Relaxed structures: Be4TeO7

In Be4TeO7, every Te atom was replaced by S or Se. Each began in the structure of Be4TeO7, and the atoms and the lattice relaxed within its symmetry.

Be4TeO7 (F-43m), relaxed in r2SCAN (VASP):
{"group": "F-43m", "cell": {"a": 7.582}, "sites": [["Be", "16e", 0.1271, 0.1271, 0.3729], ["O", "4c", 0.25, 0.25, 0.25], ["O", "24f", 0, 0, 0.253], ["Te", "4a", 0, 0, 0]]}

Be4TeO7 (F-43m), relaxed in LDA (GPAW):
{"group": "F-43m", "cell": {"a": 7.535}, "sites": [["Be", "16e", 0.127, 0.127, 0.373], ["O", "4c", 0.25, 0.25, 0.25], ["O", "24f", 0, 0, 0.2527], ["Te", "4a", 0, 0, 0]]}

Be4SO7 (F-43m), relaxed in PBEsol (VASP):
{"group": "F-43m", "cell": {"a": 7.231}, "sites": [["Be", "16e", 0.1286, 0.1286, 0.3714], ["O", "4c", 0.25, 0.25, 0.25], ["O", "24f", 0, 0, 0.2353], ["S", "4a", 0, 0, 0]]}

Be4SO7 (F-43m), relaxed in LDA (GPAW):
{"group": "F-43m", "cell": {"a": 7.187}, "sites": [["Be", "16e", 0.1283, 0.1283, 0.3717], ["O", "4c", 0.25, 0.25, 0.25], ["O", "24f", 0, 0, 0.2349], ["S", "4a", 0, 0, 0]]}

Be4SeO7 (F-43m), relaxed in PBEsol (VASP):
{"group": "F-43m", "cell": {"a": 7.423}, "sites": [["Be", "16e", 0.1285, 0.1285, 0.3715], ["O", "4c", 0.25, 0.25, 0.25], ["O", "24f", 0, 0, 0.2458], ["Se", "4a", 0, 0, 0]]}

Be4SeO7 (F-43m), relaxed in LDA (GPAW):
{"group": "F-43m", "cell": {"a": 7.372}, "sites": [["Be", "16e", 0.1283, 0.1283, 0.3717], ["O", "4c", 0.25, 0.25, 0.25], ["O", "24f", 0, 0, 0.2453], ["Se", "4a", 0, 0, 0]]}

Be4SeO7 (F-43m), held on the lattice of Be4TeO7, relaxed in r2SCAN (VASP):
{"group": "F-43m", "cell": {"a": 7.582}, "sites": [["Be", "16e", 0.1293, 0.1293, 0.3707], ["O", "4c", 0.25, 0.25, 0.25], ["O", "24f", 0, 0, 0.2442], ["Se", "4a", 0, 0, 0]]}

Be4SeO7 (F-43m), held on the lattice of Be4TeO7, relaxed in PBEsol (VASP):
{"group": "F-43m", "cell": {"a": 7.605}, "sites": [["Be", "16e", 0.1291, 0.1291, 0.3709], ["O", "4c", 0.25, 0.25, 0.25], ["O", "24f", 0, 0, 0.2453], ["Se", "4a", 0, 0, 0]]}

Be4SeO7 (F-43m), held on the lattice of Be4TeO7, relaxed in LDA (GPAW):
{"group": "F-43m", "cell": {"a": 7.535}, "sites": [["Be", "16e", 0.1289, 0.1289, 0.3711], ["O", "4c", 0.25, 0.25, 0.25], ["O", "24f", 0, 0, 0.2448], ["Se", "4a", 0, 0, 0]]}
